Relaxed structures: Mn3Co4Al

One point defect at a time was put into Mn3Co4Al: Co-on-Al antisite; Mn-on-Co antisite. The perfect cell has 32 atoms. Its lattice was held, and the atoms relaxed.

Mn3Co4Al (I4/mmm), spin-polarized, relaxed in r2SCAN:
{"group": "I4/mmm", "cell": {"a": 4.001, "c": 11.382}, "sites": [["Al", "2b", 0, 0, 0.5], ["Co", "8g", 0, 0.5, 0.1279], ["Mn", "2a", 0, 0, 0], ["Mn", "4e", 0, 0, 0.2507]]}

A neutral Co-on-Al antisite in Mn3Co4Al (I4/mmm), 32-atom cell, spin-polarized, relaxed in r2SCAN:
{"group": "I4/mmm", "cell": {"a": 5.658, "c": 22.763}, "sites": [["Al", "2a", 0, 0, 0], ["Al", "4d", 0, 0.5, 0.25], ["Co", "2b", 0, 0, 0.5], ["Co", "16m", 0.2445, 0.2445, 0.4377], ["Co", "16m", 0.2494, 0.2494, 0.1862], ["Mn", "4c", 0, 0.5, 0], ["Mn", "4e", 0, 0, 0.1239], ["Mn", "4e", 0, 0, 0.25], ["Mn", "4e", 0, 0, 0.3738], ["Mn", "8g", 0, 0.5, 0.1254]]}

A neutral Co-on-Al antisite in Mn3Co4Al (I4/mmm), 32-atom cell, spin-polarized, relaxed in PBEsol:
{"group": "I4/mmm", "cell": {"a": 5.608, "c": 22.596}, "sites": [["Al", "2a", 0, 0, 0], ["Al", "4d", 0, 0.5, 0.25], ["Co", "2b", 0, 0, 0.5], ["Co", "16m", 0.2464, 0.2464, 0.437], ["Co", "16m", 0.2495, 0.2495, 0.1854], ["Mn", "4c", 0, 0.5, 0], ["Mn", "4e", 0, 0, 0.1241], ["Mn", "4e", 0, 0, 0.2501], ["Mn", "4e", 0, 0, 0.3747], ["Mn", "8g", 0, 0.5, 0.1249]]}

A neutral Mn-on-Co antisite in Mn3Co4Al (I4/mmm), 32-atom cell, spin-polarized, relaxed in r2SCAN (doubtful: the result may have an error that comes from the set-up or the analysis):
32
Lattice="-4.0008 -4.0008 0 -4.0008 4.0008 0 4.0008 0 -11.3815" pbc="T T T"
Mn 0 -2 -9.976
Co -2 0 -9.926
Co 2 0 -9.926
Co 0 2 -9.92
Mn -2.043 -2 -8.491
Mn -4.001 -0.041 -8.482
Mn 0 0.041 -8.482
Mn -1.957 2 -8.491
Co 0 -2 -7.165
Co -2 0 -7.111
Co 2 0 -7.111
Co 0 2 -7.089
Mn -1.992 -2 -5.675
Al -4.001 0.011 -5.676
Al 0 -0.011 -5.676
Mn -2.008 2 -5.675
Co -4.001 -2 -4.238
Co -6.001 0 -4.237
Co -2 0 -4.237
Co -4.001 2 -4.235
Mn -2.011 -2 -2.851
Mn -4.001 -0.008 -2.871
Mn 0 0.008 -2.871
Mn -1.99 2 -2.851
Co -6.001 0 -1.48
Co -2 0 -1.48
Co -4.001 2 -1.5
Co -4.001 -2 -1.428
Mn -4.001 0.062 -0.049
Al -5.947 2 -0.048
Al -2.055 2 -0.048
Mn -4.001 3.939 -0.049

A neutral Mn-on-Co antisite in Mn3Co4Al (I4/mmm), 32-atom cell, spin-polarized, relaxed in PBEsol (doubtful):
32
Lattice="-3.9657 -3.9657 0 -3.9657 3.9657 0 3.9657 0 -11.2978" pbc="T T T"
Mn 0 -1.983 -9.782
Co -1.983 0 -9.844
Co 1.983 0 -9.844
Co 0 1.983 -9.843
Mn -1.981 -1.983 -8.488
Mn -3.966 -0.016 -8.458
Mn 0 0.016 -8.458
Mn -1.984 1.983 -8.488
Co 0 -1.983 -7.097
Co -1.983 0 -7.102
Co 1.983 0 -7.102
Co 0 1.983 -7.087
Mn -1.978 -1.983 -5.649
Al -3.966 0.001 -5.645
Al 0 -0.001 -5.645
Mn -1.988 1.983 -5.649
Co -3.966 -1.983 -4.197
Co -5.949 0 -4.197
Co -1.983 0 -4.197
Co -3.966 1.983 -4.198
Mn -1.987 -1.983 -2.826
Mn -3.966 -0.003 -2.834
Mn 0 0.003 -2.834
Mn -1.979 1.983 -2.826
Co -5.949 0 -1.454
Co -1.983 0 -1.454
Co -3.966 1.983 -1.469
Co -3.966 -1.983 -1.437
Mn -3.966 -3.954 -0.008
Mn -3.966 -0.011 -0.008
Al -5.914 1.983 -0.024
Al -2.017 1.983 -0.024
